Crystal record: PtCoNi14 (Amm2)

This crystal was derived from FeCoNi14 (Amm2) by replacing Fe by Pt.

Method
The geometry is from r2SCAN (our DFT code, 500 eV cutoff) under symmetry constraints. Single-point runs followed with the hybrid HSE06 (our DFT code). Values from PBEsol (our DFT code) and the machine-learned potential MACE-MPA-0 follow a separate relaxation.

Computing times, on virtual CPUs of a shared AMD EPYC server
Method | k-points | One run
r2SCAN (our DFT code) | 4×8×8 | 2.6 min on 6 CPUs
r2SCAN (VASP) | 4×8×8 | not given
PBEsol (our DFT code) | 4×8×8 | 3.4 min on 2 CPUs
r2SCAN+rVV10 (our DFT code) | 4×8×8 | 2.9 min on 4 CPUs
HSE06 (our DFT code) | 4×8×8 | 7.6 min on 16 CPUs
MACE-MPA-0 | n/a | under 1 s on 1 CPU
One run is the wall time to compute the 16-atom cell from scratch, at fixed geometry with those k-points, plus any analysis of its bands, orbitals and charges, which differs between methods.

r2SCAN tends to overstate a metal's moments. HSE06 tends to make a metal's bands too wide and its moments too large, so a GGA is often nearer to measurement. The density of states is a broadened average over interpolated bands, and can be 20% or more from the value at the Fermi level itself. The spins were started parallel, and another order may lie lower.

Structure
Orthorhombic, Amm2 (No. 38), with a = 8.138 Å, b = 4.979 Å, c = 8.642 Å
Pt 2a (0, 0, 0.000)
Co 2a (0, 0, 0.501)
Ni 2b (1/2, 0, 0.169), 2b (1/2, 0, 0.668), 4c (0.250, 0, 0.334), 4c (0.256, 0, 0.832), 4d (0, 0.250, 0.250), 4e (1/2, 0.249, 0.418), 8f (0.255, 0.255, 0.085)

Properties
Property | Method and value
Formation energy (eV/atom) | r2SCAN gives 0.001, PBEsol gives 0.006, MACE-MPA-0 gives 0.001
Spin moment per atom (μB) | r2SCAN gives 0.80, HSE06 gives 0.90, PBEsol gives 0.67
Volume per atom (Å³) | r2SCAN gives 10.94, PBEsol gives 10.75, MACE-MPA-0 gives 11.28
Bulk modulus (GPa) | MACE-MPA-0 gives 214
Density of states within 0.4 eV of E_F (states/eV per atom) | r2SCAN gives 1.11, HSE06 gives 0.28, PBEsol gives 1.50

It has no band gap in r2SCAN, and the states at the Fermi level are mainly Ni d. It has none in HSE06 either.

Stability
At 0 K, MACE-MPA-0 finds no imaginary vibration in a supercell of 64 atoms.